Relaxed structures: MgO

In MgO, every O atom was replaced by S or Se. Each began in the structure of MgO, and the atoms and the lattice relaxed within its symmetry.

MgO (P42/mnm), relaxed in HSE06 (our DFT code):
{"group": "P4_2/mnm", "cell": {"a": 5.505, "c": 3.261}, "sites": [["Mg", "4f", 0.1788, 0.1788, 0], ["O", "4g", 0.1834, 0.8166, 0]]}

MgO (P42/mnm), relaxed in BEEF-vdW (VASP):
{"group": "P4_2/mnm", "cell": {"a": 5.574, "c": 3.298}, "sites": [["Mg", "4f", 0.1793, 0.1793, 0], ["O", "4g", 0.1832, 0.8168, 0]]}

MgO (P42/mnm), relaxed in optB88-vdW (SIESTA):
{"group": "P4_2/mnm", "cell": {"a": 5.57, "c": 3.31}, "sites": [["Mg", "4f", 0.1798, 0.1798, 0], ["O", "4g", 0.1831, 0.8169, 0]]}

MgSe (P42/mnm), relaxed in BEEF-vdW (VASP):
{"group": "P4_2/mnm", "cell": {"a": 7.255, "c": 4.308}, "sites": [["Mg", "4f", 0.1724, 0.1724, 0], ["Se", "4g", 0.1887, 0.8113, 0]]}
